Orthorhombic ZnHg3S2TeSe from first principles

This crystal was derived from CdHg3S2Te2 (Amm2; itself made from HgTe by substitution) by replacing 50% of the Te by Se in an ordered pattern, then rearranging the Se and Te atoms into a pattern of space group Imm2, then replacing Cd by Zn.

Method
We optimised the atoms and lattice with plane-wave r2SCAN in VASP, keeping the symmetry. For comparison we relaxed it with PBEsol (GPAW), the machine-learned potential PET-OMAD-S and N12 (VASP).

Computing times, on virtual CPUs of a shared AMD EPYC server
Method | k-points | One run
r2SCAN (VASP) | 4×4×4 | not given
PBEsol (GPAW) | 4×4×4 | 5 min on 8 CPUs
N12 (VASP) | 4×4×4 | not given
PBEsol0 (VASP) | 2×2×2 | not given
HSE06 (VASP) | 2×2×2 | not given
PET-OMAD-S | n/a | under 1 s on 1 CPU
One run is the wall time to compute the 16-atom cell from scratch, at fixed geometry with those k-points, plus any analysis of its bands, orbitals and charges, which differs between methods.

The formation energy's elemental references include the S8 molecule. N12 is a nonseparable gradient functional of the Minnesota family, fitted to molecules and solids.

Properties
Property | r2SCAN | PBEsol | PET-OMAD-S | N12
Formation energy (eV/atom) | −0.318 | −0.285 | −0.261 | −0.206
Volume per atom (Å³) | 27.45 | 26.83 | 26.71 | 27.18

It has no band gap in r2SCAN.

Stability
At 0 K, PET-OMAD-S finds a vibration that is very soft or unstable.

Structure
The crystal is orthorhombic (Imm2). Its primitive cell in fractional coordinates:
a, b, c = 8.498, 8.533, 8.533 Å; α, β, γ = 60.25°, 60.14°, 60.14°
S 0.8842 0.3803 0.3836
S 0.8842 0.8836 0.8803
S 0.3519 0.3803 0.3836
S 0.3519 0.8836 0.8803
Zn 0.0095 0.9794 0.0016
Zn 0.0095 0.5016 0.4794
Se 0.3777 0.8723 0.3723
Se 0.8879 0.8621 0.3621
Te 0.3743 0.3757 0.8757
Te 0.8876 0.3624 0.8624
Hg 0.5118 0.4931 0.4833
Hg 0.5118 0.9833 0.9931
Hg 0.4904 0.5166 0.0166
Hg 0.4961 0.0045 0.5045
Hg 0.9763 0.5166 0.0166
Hg 0.9949 0.0045 0.5045

Zn has 2 S at 2.38, 1 Se at 2.52 and 1 Te at 2.68 Å.